Relaxed structures: B6N5P

In B6N5P, every P atom was replaced by As or Sb. Each began in the structure of B6N5P, and the atoms and the lattice relaxed within its symmetry.

B6N5P (R32), unstable to distortion according to a learned potential, relaxed in rVV10:
{"group": "R32", "cell": {"a": 4.581, "c": 20.831}, "sites": [["B", "9d", 0, 0.3334, 0], ["B", "9e", 0, 0.6174, 0.5], ["N", "6c", 0, 0, 0.1666], ["N", "9d", 0, 0.6669, 0], ["P", "3b", 0, 0, 0.5]]}

B6N5As (R32), unstable to distortion according to a learned potential, relaxed in rVV10:
{"group": "R32", "cell": {"a": 4.632, "c": 21.076}, "sites": [["As", "3b", 0, 0, 0.5], ["B", "9d", 0, 0.3334, 0], ["B", "9e", 0, 0.6071, 0.5], ["N", "6c", 0, 0, 0.1666], ["N", "9d", 0, 0.6669, 0]]}

B6N5Sb (R32), unstable to distortion according to a learned potential, relaxed in rVV10:
{"group": "R32", "cell": {"a": 4.752, "c": 21.7}, "sites": [["B", "9d", 0, 0.3333, 0], ["B", "9e", 0, 0.5864, 0.5], ["N", "6c", 0, 0, 0.1666], ["N", "9d", 0, 0.6671, 0], ["Sb", "3b", 0, 0, 0.5]]}
